Computed properties of NbCrP8 (C2)

This crystal was derived from VCrP8 (C2; itself made from CrP4 by substitution) by replacing V by Nb.

The geometry is from PBEsol (GPAW, 550 eV cutoff) under symmetry constraints. Values from the machine-learned potential PET-OMat-S follow a separate relaxation.

Computing times, on virtual CPUs of a shared server
Method | k-points | One run
PBEsol (GPAW) | 7×7×6 | 2.1 min on 8 CPUs
TPSS (VASP) | 7×7×6 | not given
PET-OMat-S | n/a | under 1 s on 1 CPU
One run is the wall time to compute the 10-atom cell from scratch, at fixed geometry with those k-points, plus any analysis of its bands, orbitals and charges, which differs between methods.

The density of states is a broadened average over interpolated bands, and can be 20% or more from the value at the Fermi level itself. The properties listed below are for a state with no moment on Cr. The formation energy's elemental references include orthorhombic P.

The crystal is monoclinic (C2). Its primitive cell in fractional coordinates:
a, b, c = 6.116, 6.116, 5.791 Å; α, β, γ = 98.68°, 98.68°, 128.9°
P 0.4877 0.0551 0.9408
P 0.9449 0.5123 0.0592
P 0.184 0.3673 0.9382
P 0.6327 0.816 0.0618
P 0.8166 0.6243 0.5831
P 0.3757 0.1834 0.4169
P 0.0552 0.5024 0.4386
P 0.4976 0.9448 0.5614
Nb 0.9433 0.0567 0.5
Cr 0.0622 0.9378 0

Property | PBEsol | PET-OMat-S
Formation energy (eV/atom) | −0.382 | −0.295
Volume per atom (Å³) | 15.80 | 16.19
Bulk modulus (GPa) | n/a | 113
Density of states at E_F (states/eV per atom) | 0.27 | n/a

It has no band gap in PBEsol, and the states at the Fermi level are mainly Cr d and Nb d.

At 0 K, PET-OMat-S finds no imaginary vibration in a supercell of 80 atoms.